Relaxed structures: HfSnO4

In HfSnO4, one Sn atom in 4 was replaced by In, Pb or Bi. All runs used one cell of 24 atoms, in which the atoms and the lattice relaxed.

In substituting for Sn in HfSnO4 (Pmn21), 1 in 4, relaxed in PBE (VASP):
24
Lattice="3.2421 0.0148 -4.8721 -3.2421 0.0148 -4.8721 0 9.7681 -0.0297" pbc="T T T"
Hf 0 6.127 -9.753
O 0 4.642 -8.277
O 0 9.475 -8.263
Sn -1.614 8.567 -7.332
Sn 1.614 8.567 -7.332
O 0 2.743 -6.391
O 0 7.562 -6.392
O -1.565 0.245 -5.824
O 1.565 0.245 -5.824
O -1.623 5.195 -5.83
O 1.623 5.195 -5.83
Sn 0 1.226 -4.892
Hf 0 6.114 -4.888
O -1.545 2.22 -3.92
O 1.545 2.22 -3.92
O -1.618 7.065 -3.943
O 1.618 7.065 -3.943
O 0 4.653 -3.394
O 0 9.513 -3.388
Hf -1.61 3.662 -2.458
Hf 1.61 3.662 -2.458
O 0 2.797 -1.513
O 0 7.59 -1.511
In 0 1.221 -0.011

Pb substituting for Sn in HfSnO4 (Pmn21), 1 in 4, relaxed in PBE (VASP):
24
Lattice="3.2508 0.0045 -4.8758 -3.2508 0.0045 -4.8758 0 9.7687 -0.009" pbc="T T T"
Hf 0 6.115 -9.751
O 0 4.615 -8.274
O 0 9.44 -8.248
Hf -1.623 3.702 -7.315
Hf 1.623 3.702 -7.315
O 0 2.737 -6.386
O 0 7.562 -6.385
O -1.559 0.237 -5.842
O 1.559 0.237 -5.842
O -1.628 5.187 -5.824
O 1.628 5.187 -5.824
Sn 0 1.222 -4.886
Hf 0 6.106 -4.88
O -1.553 2.207 -3.909
O 1.553 2.207 -3.909
O -1.622 7.043 -3.935
O 1.622 7.043 -3.935
O 0 4.633 -3.384
O 0 9.502 -3.369
Sn -1.622 8.52 -2.454
Sn 1.622 8.52 -2.454
O 0 2.796 -1.51
O 0 7.594 -1.487
Pb 0 1.215 -0.01

Bi substituting for Sn in HfSnO4 (Pmn21), 1 in 4, relaxed in PBE (VASP):
24
Lattice="3.2618 0.0082 -4.8962 -3.2618 0.0082 -4.8962 0 9.8113 -0.0164" pbc="T T T"
Bi 0 1.246 -9.79
Hf 0 6.142 -9.799
O 0 4.642 -8.325
O 0 9.475 -8.266
Hf -1.631 3.743 -7.348
Hf 1.631 3.743 -7.348
O 0 2.755 -6.44
O 0 7.576 -6.42
O -1.548 0.228 -5.872
O 1.548 0.228 -5.872
O -1.63 5.213 -5.846
O 1.63 5.213 -5.846
Sn 0 1.224 -4.914
Hf 0 6.137 -4.9
O -1.633 7.074 -3.965
O 1.633 7.074 -3.965
O -1.513 2.24 -3.922
O 1.513 2.24 -3.922
O 0 4.691 -3.387
O 0 9.534 -3.383
Sn -1.628 8.535 -2.469
Sn 1.628 8.535 -2.469
O 0 2.841 -1.531
O 0 7.619 -1.499
